Relaxed structures: CoNi3Cu2

In CoNi3Cu2, every Cu atom was replaced by Mn, Fe, Pd or Ag. Each began in the structure of CoNi3Cu2, and the atoms and the lattice relaxed within its symmetry.

CoNi3Mn2 (P3m1), spin-polarized, relaxed in PBEsol (VASP):
{"group": "P3m1", "cell": {"a": 2.441, "c": 12.031}, "sites": [["Co", "1b", "1/3", "2/3", 0.6672], ["Mn", "1b", "1/3", "2/3", 0.1706], ["Mn", "1c", "2/3", "1/3", 0.3289], ["Ni", "1a", 0, 0, 0.0012], ["Ni", "1a", 0, 0, 0.4999], ["Ni", "1c", "2/3", "1/3", 0.8322]]}

CoNi3Pd2 (P3m1), spin-polarized, relaxed in PBEsol (VASP):
{"group": "P3m1", "cell": {"a": 2.583, "c": 12.444}, "sites": [["Co", "1b", "1/3", "2/3", 0.6715], ["Ni", "1a", 0, 0, 0.5183], ["Ni", "1a", 0, 0, 0.9828], ["Ni", "1c", "2/3", "1/3", 0.8272], ["Pd", "1b", "1/3", "2/3", 0.1544], ["Pd", "1c", "2/3", "1/3", 0.3458]]}

CoNi3Pd2 (P3m1), held on the lattice of CoNi3Cu2, spin-polarized, relaxed in PBEsol (VASP):
{"group": "P3m1", "cell": {"a": 2.466, "c": 12.148}, "sites": [["Co", "1b", "1/3", "2/3", 0.6719], ["Ni", "1a", 0, 0, 0.5182], ["Ni", "1a", 0, 0, 0.9826], ["Ni", "1c", "2/3", "1/3", 0.8272], ["Pd", "1b", "1/3", "2/3", 0.1546], ["Pd", "1c", "2/3", "1/3", 0.3455]]}
